Tetragonal Ag3Au2Zn from first principles

Ag3Au2Zn was built from Mg3Au2Zn (P4/mmm) by replacing Mg by Ag.

How was it computed?
The geometry is from r2SCAN (our DFT code, 500 eV cutoff) under symmetry constraints. Values from PBEsol (our DFT code) follow a separate relaxation.

Computing times, on virtual CPUs of a shared AMD EPYC server
Method | k-points | One run
r2SCAN (our DFT code) | 11×11×4 | 48 s on 1 CPU
PBEsol (our DFT code) | 11×11×4 | 23 s on 1 CPU
v2-sregTM (VASP) | 11×11×4 | not given
LAK (VASP) | 11×11×4 | not given
HSE06 (our DFT code) | 9×9×3 | 27 s on 4 CPUs
One run is the wall time to compute the 6-atom cell from scratch, at fixed geometry with those k-points, plus any analysis of its bands, orbitals and charges, which differs between methods.

A machine-learned potential finds that this structure, once disturbed, distorts and gains at least 26 meV per atom. The plasma energy is the unscreened one, from the bands' slopes on the Fermi surface, which was sampled on a fine grid of its own, and not on the k-mesh. It is not the plasmon's energy, which is shifted by transitions between bands. Among metals that have been measured, Drude fits to optical data mostly come within 10% of such values for simple and noble metals. They are up to about 40% lower for transition metals and their compounds, and lower still for strongly correlated ones. The mean over directions is a root mean square. Spin-orbit coupling can matter with Au: in tests on metals with 5d elements, it lowered the plasma energy by 5% typically and 17% at most. The product ρλ of resistivity and mean free path follows from the Fermi surface alone, which was sampled on a fine grid of its own, and not on the k-mesh. It assumes one mean free path λ for all electrons, and gives neither ρ nor λ by itself. The smaller it is, the less resistivity a thin film's or wire's surfaces add. As a guide to real films it is rough: among metals that have been measured, fits to resistivity against thickness match it for some, and are larger for most, at times tenfold. The mean over directions is a harmonic one. Spin-orbit coupling can matter with Au: in tests on W and Pt, it raised ρλ by 10 to 25%. The k-mesh alone can make changes of about 3% in the density of states, so its trend here is hardly resolved.

Where are the atoms?
The crystal is tetragonal, P4/mmm (No. 123), with a = 3.418 Å, c = 8.732 Å. Its sites are Ag 1a (0, 0, 0), 2g (0, 0, 0.342); Zn 1d (1/2, 1/2, 1/2); Au 2h (1/2, 1/2, 0.173).

What does the calculation predict?
Method | Formation energy (eV/atom) | Volume per atom (Å³) | Drude plasma energy (mean over directions), in eV | Resistivity times mean free path, ρλ (mean over directions), in 10⁻¹⁶ Ω m²
r2SCAN | −0.040 | 17.00 | 8.17 | 9.4
PBEsol | −0.036 | 16.39 | 8.10 | 9.3

It has no band gap in r2SCAN. It has none in HSE06 either. BLYP in the program VASP disagrees on the volume per atom, giving 19.18 Å³.

What is known of its stability?
At 0 K, the machine-learned potential PET-OMAD-S finds it unstable against strain.